Relaxed structures: Hg5Zn2Te7

In Hg5Zn2Te7, every Te atom was replaced by S or Se. Each began in the structure of Hg5Zn2Te7, and the atoms and the lattice relaxed within its symmetry.

Hg5Zn2Te7 (I-4m2), relaxed in PBEsol (our DFT code):
{"group": "I-4m2", "cell": {"a": 4.516, "c": 44.656}, "sites": [["Hg", "2a", 0, 0, 0], ["Hg", "4e", 0, 0, 0.2873], ["Hg", "4e", 0, 0, 0.4254], ["Te", "2d", 0, 0.5, 0.75], ["Te", "4f", 0, 0.5, 0.0373], ["Te", "4f", 0, 0.5, 0.1752], ["Te", "4f", 0, 0.5, 0.6121], ["Zn", "4e", 0, 0, 0.1437]]}

Hg5Zn2Te7 (I-4m2), relaxed in SG4 (VASP):
{"group": "I-4m2", "cell": {"a": 4.518, "c": 44.655}, "sites": [["Hg", "2a", 0, 0, 0], ["Hg", "4e", 0, 0, 0.2873], ["Hg", "4e", 0, 0, 0.4253], ["Te", "2d", 0, 0.5, 0.75], ["Te", "4f", 0, 0.5, 0.0374], ["Te", "4f", 0, 0.5, 0.1752], ["Te", "4f", 0, 0.5, 0.6122], ["Zn", "4e", 0, 0, 0.1437]]}

Hg5Zn2Te7 (I-4m2), relaxed in rev-vdW-DF2 (CP2K):
{"group": "I-4m2", "cell": {"a": 4.613, "c": 45.699}, "sites": [["Hg", "2a", 0, 0, 0], ["Hg", "4e", 0, 0, 0.2874], ["Hg", "4e", 0, 0, 0.4253], ["Te", "2d", 0, 0.5, 0.75], ["Te", "4f", 0, 0.5, 0.0374], ["Te", "4f", 0, 0.5, 0.1749], ["Te", "4f", 0, 0.5, 0.6122], ["Zn", "4e", 0, 0, 0.1435]]}

Hg5Zn2S7 (I-4m2), relaxed in PBEsol (our DFT code):
{"group": "I-4m2", "cell": {"a": 4.022, "c": 40.56}, "sites": [["Hg", "2b", 0, 0, 0.5], ["Hg", "4e", 0, 0, 0.0759], ["Hg", "4e", 0, 0, 0.2121], ["S", "2c", 0, 0.5, 0.25], ["S", "4f", 0, 0.5, 0.1139], ["S", "4f", 0, 0.5, 0.5379], ["S", "4f", 0, 0.5, 0.674], ["Zn", "4e", 0, 0, 0.356]]}

Hg5Zn2S7 (I-4m2), relaxed in rev-vdW-DF2 (CP2K):
{"group": "I-4m2", "cell": {"a": 4.086, "c": 41.433}, "sites": [["Hg", "2a", 0, 0, 0], ["Hg", "4e", 0, 0, 0.2882], ["Hg", "4e", 0, 0, 0.4241], ["S", "2d", 0, 0.5, 0.75], ["S", "4f", 0, 0.5, 0.0379], ["S", "4f", 0, 0.5, 0.1735], ["S", "4f", 0, 0.5, 0.614], ["Zn", "4e", 0, 0, 0.1436]]}

Hg5Zn2Se7 (I-4m2), relaxed in PBEsol (our DFT code):
{"group": "I-4m2", "cell": {"a": 4.216, "c": 42.292}, "sites": [["Hg", "2a", 0, 0, 0], ["Hg", "4e", 0, 0, 0.2877], ["Hg", "4e", 0, 0, 0.4246], ["Se", "2d", 0, 0.5, 0.75], ["Se", "4f", 0, 0.5, 0.0377], ["Se", "4f", 0, 0.5, 0.1744], ["Se", "4f", 0, 0.5, 0.6133], ["Zn", "4e", 0, 0, 0.1439]]}

Hg5Zn2Se7 (I-4m2), relaxed in SG4 (VASP):
{"group": "I-4m2", "cell": {"a": 4.222, "c": 42.346}, "sites": [["Hg", "2a", 0, 0, 0], ["Hg", "4e", 0, 0, 0.2877], ["Hg", "4e", 0, 0, 0.4245], ["Se", "2d", 0, 0.5, 0.75], ["Se", "4f", 0, 0.5, 0.0378], ["Se", "4f", 0, 0.5, 0.1744], ["Se", "4f", 0, 0.5, 0.6134], ["Zn", "4e", 0, 0, 0.1439]]}

Hg5Zn2Se7 (I-4m2), relaxed in rev-vdW-DF2 (CP2K):
{"group": "I-4m2", "cell": {"a": 4.294, "c": 43.247}, "sites": [["Hg", "2a", 0, 0, 0], ["Hg", "4e", 0, 0, 0.2881], ["Hg", "4e", 0, 0, 0.4249], ["Se", "2d", 0, 0.5, 0.75], ["Se", "4f", 0, 0.5, 0.0376], ["Se", "4f", 0, 0.5, 0.1737], ["Se", "4f", 0, 0.5, 0.6129], ["Zn", "4e", 0, 0, 0.143]]}
